Crystal record: HfNi3 (Pmmn)

HfNi3 was derived from NbNi3 (Pmmn) by replacing Nb by Hf.

Method
We optimised the atoms and lattice with plane-wave r2SCAN in our DFT code, keeping the symmetry. For comparison we relaxed it with the hybrid HSE06 (our DFT code), PBEsol (our DFT code) and the machine-learned potential SevenNet-l3i5.

Computing times, on virtual CPUs of a shared AMD EPYC server
Method | k-points | One run
r2SCAN (our DFT code) | 10×8×9 | 2 min on 1 CPU
r2SCAN (VASP) | 10×8×9 | not given
PBEsol (our DFT code) | 10×8×9 | 86 s on 1 CPU
r2SCAN+rVV10 (our DFT code) | 10×8×9 | 61 s on 1 CPU
r2SCAN-L (VASP) | 10×8×9 | not given
HSE06 (our DFT code) | 8×7×7 | 60 s on 8 CPUs
SevenNet-l3i5 | n/a | under 1 s on 1 CPU
PBEsol+DMFT (w2dynamics) | 8×8×8 | not given
One run is the wall time to compute the 8-atom cell from scratch, at fixed geometry with those k-points, plus any analysis of its bands, orbitals and charges, which differs between methods. DMFT's k-points and times are for primitive cells, which can have fewer atoms, and one run covers its bands and all the iterations of its loop.

The properties listed below are for a state with no moment on Ni. HSE06 tends to make a metal's bands too wide and its moments too large, so a GGA is often nearer to measurement. The density of states is a broadened average over interpolated bands, and can be 20% or more from the value at the Fermi level itself.

Properties
Property | r2SCAN | HSE06 | PBEsol | SevenNet-l3i5
Formation energy (eV/atom) | −0.437 | −0.418 | −0.481 | −0.504
Volume per atom (Å³) | 12.70 | 12.72 | 12.55 | 12.96
Bulk modulus (GPa) | 195 | 190 | 198 | 189
Density of states at E_F (states/eV per atom) | 0.44 | 0.28 | 0.46 | n/a
Shear modulus (GPa) | 76 | 77 | 76 | 49
Debye temperature from elasticity (K) | 365 | 368 | 367 | 297
Highest phonon at Γ (cm⁻¹) | n/a | 260 | 268 | 243

It has no band gap in r2SCAN, and the states at the Fermi level are mainly Ni d. It has none in HSE06 either. Dynamical mean-field theory (PBEsol+DMFT in w2dynamics; U = 8.5 eV and J = 0.93 eV on Ni d) describes the paramagnet at 600 K. Such results depend on U and J. The paramagnet is a Fermi liquid. It has a mass enhancement of 1.3 and no large unscreened d moment.

Experiment
A sample of this composition has been made, with a cell that fits P63/mmc (quoted by Dey et al., 2017).

Stability
At 0 K, PBEsol finds no imaginary vibration at the zone centre.

Structure
Orthorhombic, Pmmn (No. 59, origin choice 1), with a = 4.138 Å, b = 5.201 Å, c = 4.721 Å
Ni 2b (1/2, 0, 0.212), 4e (0, 0.241, 0.348)
Hf 2a (0, 0, 0.856)